Relaxed structures: Sn

The crystal structure of Sn was changed from β-tin to fcc, Immm or C2/c. The composition was held, and the atoms and the lattice relaxed within each structure's symmetry.

Sn (Immm), relaxed in PBE (Quantum ESPRESSO):
{"group": "Immm", "cell": {"a": 3.478, "b": 3.876, "c": 4.123}, "sites": [["Sn", "2d", 0, 0.5, 0]]}
